Computed properties of Ti2SSe3 (P-1)

This crystal was derived from Sn2SSe3 (P-1) by replacing Sn by Ti.

Method
The geometry is from r2SCAN+D3(BJ) (VASP, 500 eV cutoff) under symmetry constraints. Values from rev-vdW-DF2 (VASP) follow a separate relaxation.

Computing times, on virtual CPUs of a shared Intel Xeon server
Method | k-points | One run
r2SCAN+D3(BJ) (VASP) | 5×5×5 | not given
r2SCAN+D3(BJ) (GPAW) | 5×5×5 | 8.7 min on 8 CPUs
rev-vdW-DF2 (VASP) | 5×5×5 | not given
One run is the wall time to compute the 12-atom cell from scratch, at fixed geometry with those k-points, plus any analysis of its bands, orbitals and charges, which differs between methods.

The formation energy's elemental references include the S8 molecule. The density of states is a broadened average over interpolated bands, and can be 20% or more from the value at the Fermi level itself.

Structure
Triclinic, P-1 (No. 2), with a = 6.522 Å, b = 6.994 Å, c = 6.995 Å, α = 60.0°, β = 89.1°, γ = 73.5°
S 2i (0.779, 0.491, 0.134)
Se 2i (0.752, 0.003, 0.126), 2i (0.250, 0.498, 0.373), 2i (0.750, 0.003, 0.627)
Ti 2i (0.000, 0.746, 0.000), 2i (0.003, 0.746, 0.507)

Properties
Property | Method and value
Formation energy (eV/atom) | r2SCAN+D3(BJ) gives −1.364, rev-vdW-DF2 gives −1.221
Volume per atom (Å³) | r2SCAN+D3(BJ) gives 21.84, rev-vdW-DF2 gives 21.71
Density of states within 0.4 eV of E_F (states/eV per atom) | r2SCAN+D3(BJ) gives 0.23, rev-vdW-DF2 gives 0.29

It has no band gap in r2SCAN+D3(BJ), and the states at the Fermi level are mainly Ti d.